Relaxed structures: GaAl3PAs3

In GaAl3PAs3, every P atom was replaced by N or Sb. Each began in the structure of GaAl3PAs3, and the atoms and the lattice relaxed within its symmetry.

GaAl3PAs3 (P3m1), relaxed in r2SCAN (VASP):
{"group": "P3m1", "cell": {"a": 3.967, "c": 13.05}, "sites": [["Al", "1b", "1/3", "2/3", 0.5056], ["Al", "1c", "2/3", "1/3", 0.2517], ["Al", "1c", "2/3", "1/3", 0.745], ["As", "1b", "1/3", "2/3", 0.1878], ["As", "1c", "2/3", "1/3", 0.4405], ["As", "1c", "2/3", "1/3", 0.934], ["Ga", "1b", "1/3", "2/3", 0.9993], ["P", "1b", "1/3", "2/3", 0.6881]]}

GaAl3PAs3 (P3m1), relaxed in PBEsol (VASP):
{"group": "P3m1", "cell": {"a": 3.968, "c": 13.041}, "sites": [["Al", "1b", "1/3", "2/3", 0.506], ["Al", "1c", "2/3", "1/3", 0.2517], ["Al", "1c", "2/3", "1/3", 0.7447], ["As", "1b", "1/3", "2/3", 0.1874], ["As", "1c", "2/3", "1/3", 0.4406], ["As", "1c", "2/3", "1/3", 0.9341], ["Ga", "1b", "1/3", "2/3", 0.999], ["P", "1b", "1/3", "2/3", 0.6885]]}

GaAl3PAs3 (P3m1), relaxed in MS1 (VASP):
{"group": "P3m1", "cell": {"a": 3.986, "c": 13.1}, "sites": [["Al", "1b", "1/3", "2/3", 0.5055], ["Al", "1c", "2/3", "1/3", 0.2514], ["Al", "1c", "2/3", "1/3", 0.7447], ["As", "1b", "1/3", "2/3", 0.1879], ["As", "1c", "2/3", "1/3", 0.4403], ["As", "1c", "2/3", "1/3", 0.9343], ["Ga", "1b", "1/3", "2/3", 0.9999], ["P", "1b", "1/3", "2/3", 0.6878]]}

GaAl3NAs3 (P3m1), unstable to distortion according to a learned potential, relaxed in r2SCAN (VASP):
{"group": "P3m1", "cell": {"a": 3.801, "c": 12.421}, "sites": [["Al", "1b", "1/3", "2/3", 0.5351], ["Al", "1c", "2/3", "1/3", 0.2606], ["Al", "1c", "2/3", "1/3", 0.719], ["As", "1b", "1/3", "2/3", 0.1871], ["As", "1c", "2/3", "1/3", 0.4579], ["As", "1c", "2/3", "1/3", 0.9165], ["Ga", "1b", "1/3", "2/3", 0.9903], ["N", "1b", "1/3", "2/3", 0.6856]]}

GaAl3NAs3 (P3m1), unstable to distortion according to a learned potential, relaxed in PBEsol (VASP):
{"group": "P3m1", "cell": {"a": 3.8, "c": 12.433}, "sites": [["Al", "1b", "1/3", "2/3", 0.536], ["Al", "1c", "2/3", "1/3", 0.2607], ["Al", "1c", "2/3", "1/3", 0.7183], ["As", "1b", "1/3", "2/3", 0.1862], ["As", "1c", "2/3", "1/3", 0.458], ["As", "1c", "2/3", "1/3", 0.9162], ["Ga", "1b", "1/3", "2/3", 0.9898], ["N", "1b", "1/3", "2/3", 0.6869]]}

GaAl3NAs3 (P3m1), unstable to distortion according to a learned potential, relaxed in MS1 (VASP):
{"group": "P3m1", "cell": {"a": 3.823, "c": 12.453}, "sites": [["Al", "1b", "1/3", "2/3", 0.5361], ["Al", "1c", "2/3", "1/3", 0.2605], ["Al", "1c", "2/3", "1/3", 0.7188], ["As", "1b", "1/3", "2/3", 0.1865], ["As", "1c", "2/3", "1/3", 0.459], ["As", "1c", "2/3", "1/3", 0.9164], ["Ga", "1b", "1/3", "2/3", 0.9883], ["N", "1b", "1/3", "2/3", 0.6865]]}

GaAl3SbAs3 (P3m1), relaxed in r2SCAN (VASP):
{"group": "P3m1", "cell": {"a": 4.09, "c": 13.507}, "sites": [["Al", "1b", "1/3", "2/3", 0.4878], ["Al", "1c", "2/3", "1/3", 0.2466], ["Al", "1c", "2/3", "1/3", 0.7631], ["As", "1b", "1/3", "2/3", 0.1885], ["As", "1c", "2/3", "1/3", 0.4296], ["As", "1c", "2/3", "1/3", 0.9457], ["Ga", "1b", "1/3", "2/3", 0.0055], ["Sb", "1b", "1/3", "2/3", 0.6852]]}

GaAl3SbAs3 (P3m1), relaxed in PBEsol (VASP):
{"group": "P3m1", "cell": {"a": 4.089, "c": 13.49}, "sites": [["Al", "1b", "1/3", "2/3", 0.4875], ["Al", "1c", "2/3", "1/3", 0.2462], ["Al", "1c", "2/3", "1/3", 0.7638], ["As", "1b", "1/3", "2/3", 0.1882], ["As", "1c", "2/3", "1/3", 0.4297], ["As", "1c", "2/3", "1/3", 0.9465], ["Ga", "1b", "1/3", "2/3", 0.0052], ["Sb", "1b", "1/3", "2/3", 0.6849]]}

GaAl3SbAs3 (P3m1), relaxed in MS1 (VASP):
{"group": "P3m1", "cell": {"a": 4.112, "c": 13.556}, "sites": [["Al", "1b", "1/3", "2/3", 0.4886], ["Al", "1c", "2/3", "1/3", 0.2466], ["Al", "1c", "2/3", "1/3", 0.7631], ["As", "1b", "1/3", "2/3", 0.188], ["As", "1c", "2/3", "1/3", 0.4302], ["As", "1c", "2/3", "1/3", 0.9454], ["Ga", "1b", "1/3", "2/3", 0.0041], ["Sb", "1b", "1/3", "2/3", 0.686]]}
